Relaxed structures: SnSiO4

Films of SnSiO4 with (100) faces were cut to different thicknesses. Each has the bulk's composition, and bare surfaces. Indices refer to the conventional cell of the ordered crystal (Pmn21). The in-plane lattice was held at the bulk's, and all atoms relaxed.

The (100) surface of SnSiO4 (Pmn21), 4.4 Å film, relaxed in PBEsol (VASP):
18
Lattice="9.1049 0 0 0 4.4293 0 0 0 15.9628" pbc="T T F"
O 0.131 0.449 5.67
O 4.482 1.689 6.249
O 2.281 3.1 6.433
Sn 5.806 0.314 6.472
O 6.992 3.184 6.505
Si 1.076 4.161 6.667
O 1.691 0.701 7.981
O 7.099 1.137 7.981
Sn 3.293 2.266 7.981
Si 7.615 2.744 7.981
O 0.088 3.287 7.981
O 4.692 3.935 7.981
Si 1.076 4.161 9.296
Sn 5.806 0.314 9.491
O 2.281 3.1 9.53
O 6.992 3.184 9.458
O 4.482 1.689 9.714
O 0.131 0.449 10.293

The (100) surface of SnSiO4 (Pmn21), 5.9 Å film, relaxed in PBEsol (VASP):
24
Lattice="9.1049 0 0 0 4.4293 0 0 0 17.4443" pbc="T T F"
O 7.359 3.046 5.729
O 0.358 1.042 5.966
O 4.862 1.296 6.078
O 2.519 3.46 6.296
Si 8.429 2.144 6.678
Sn 6.207 4.373 6.666
Si 1.287 4.394 6.89
Sn 3.59 2.108 7.385
O 0.186 3.298 7.46
O 7.416 1.207 7.588
O 2.026 0.997 7.937
O 4.915 3.639 8.031
O 4.19 1.424 9.413
O 7.079 3.212 9.507
O 1.689 3.422 9.856
O 8.919 1.083 9.984
Sn 5.514 4.323 10.059
Si 7.818 2.18 10.554
Sn 2.898 2.159 10.778
Si 0.675 4.359 10.767
O 6.585 1.245 11.149
O 4.243 3.511 11.366
O 8.747 3.257 11.478
O 1.746 0.831 11.715

The (100) surface of SnSiO4 (Pmn21), 7.4 Å film, relaxed in PBEsol (VASP):
30
Lattice="9.1049 0 0 0 4.4293 0 0 0 18.9257" pbc="T T F"
O 4.495 1.409 6.121
O 2.041 3.366 6.296
Sn 5.925 0.046 6.457
O 7.3 3.026 6.525
O 8.955 1.156 6.681
Si 0.944 4.39 6.947
Sn 3.293 2.252 7.751
O 4.747 3.652 7.862
O 6.76 1.002 7.998
Si 8.072 2.138 7.995
O 1.887 0.755 8.108
O 0.212 3.448 8.145
O 8.883 1.257 9.463
O 4.271 1.448 9.463
O 7.249 2.949 9.463
O 2.37 3.156 9.463
Si 1.072 4.36 9.463
Sn 5.747 4.42 9.463
O 1.887 0.755 10.817
O 0.212 3.448 10.781
O 6.76 1.002 10.928
Si 8.072 2.138 10.931
O 4.747 3.652 11.064
Sn 3.293 2.252 11.175
Si 0.944 4.39 11.979
O 8.955 1.156 12.244
O 7.3 3.026 12.4
Sn 5.925 0.046 12.468
O 2.041 3.366 12.63
O 4.495 1.409 12.805

The (100) surface of SnSiO4 (Pmn21), 8.9 Å film, relaxed in PBEsol (VASP):
36
Lattice="9.1049 0 0 0 4.4293 0 0 0 20.4071" pbc="T T F"
O 4.482 1.391 6.083
O 2.046 3.428 6.328
Sn 5.904 0.042 6.495
O 7.284 3.016 6.5
O 8.984 1.177 6.698
Si 0.96 4.421 7.06
Sn 3.275 2.27 7.647
Si 8.069 2.162 7.9
O 4.775 3.62 7.897
O 6.797 0.973 8.006
O 1.88 0.8 8.2
O 0.188 3.449 8.181
O 4.299 1.415 9.307
O 7.248 2.928 9.405
O 2.352 3.185 9.4
O 8.889 1.238 9.496
Sn 5.786 4.42 9.54
Si 1.043 4.358 9.667
Si 8.061 2.144 10.74
Sn 3.319 2.205 10.867
O 0.215 3.453 10.911
O 1.857 0.713 11.002
O 6.753 0.97 11.007
O 4.806 3.629 11.1
O 8.916 1.234 12.226
O 7.225 3.015 12.207
O 2.308 3.188 12.402
O 4.33 1.406 12.51
Si 1.036 4.377 12.507
Sn 5.83 0.056 12.76
Si 8.145 2.206 13.347
O 0.12 3.392 13.709
O 1.821 0.801 13.907
Sn 3.2 2.256 13.912
O 7.059 1.213 14.08
O 4.623 3.606 14.324
